Orthorhombic Zr3Sn3N8 from first principles

Zr3Sn3N8 was derived from Ge3Si3N8 (Imm2; itself made from Ge3N4 by substitution) by replacing Ge by Zr, then replacing Si by Sn.

Method
The geometry is from PBE (420 eV cutoff) under symmetry constraints. Single-point runs followed with the hybrid HSE03. Values from the machine-learned potential PET-MAD-S 1.6 follow a separate relaxation.

Computing times, on virtual CPUs of a shared Intel Xeon (Granite Rapids) server
Method | k-points | One run
PBE | 5×5×5 | 1.7 min on 1 CPU
r2SCAN | 5×5×5 | 58 s on 1 CPU
HSE03 | 3×3×3 | 2.7 min on 2 CPUs
PET-MAD-S 1.6 | n/a | under 1 s on 1 CPU
One run is the wall time to compute the 14-atom cell from scratch, at fixed geometry with those k-points, plus any analysis of its bands, orbitals and charges, which differs between methods.

The cell's proportions changed by 32% as it relaxed.

Structure
The crystal is orthorhombic (Imm2). Its primitive cell in POSCAR format:
Zr3Sn3N8
1.0
-3.2455 3.2218 4.6107
3.2455 -3.2218 4.6107
3.2455 3.2218 -4.6107
N Sn Zr
8 3 3
Direct
0.6488 0.8799 0.7689
0.6322 0.8999 0.2678
0.6384 0.3724 0.266
0.6322 0.3644 0.7322
0.111 0.8799 0.2311
0.1171 0.885 0.7679
0.1065 0.3724 0.734
0.1171 0.3491 0.2321
0.8748 0.1256 0.7493
0.3763 0.1256 0.2507
0.252 0.752 0.5
0.8723 0.1235 0.2512
0.8723 0.6212 0.7488
0.499 0.499 0

Properties
Property | Method and value
Band gap (eV) | PBE gives 0.90, HSE03 gives 1.77
Formation energy (eV/atom) | PBE gives −0.553, PET-MAD-S 1.6 gives −0.831
Volume per atom (Å³) | PBE gives 13.77, PET-MAD-S 1.6 gives 13.39
Bulk modulus (GPa) | PBE gives 176, PET-MAD-S 1.6 gives 200

In PBE the gap is direct; the valence edge is mainly N p; the conduction edge is mainly Sn s and N s.

Stability
At 0 K, PBE finds no imaginary vibration at the zone centre.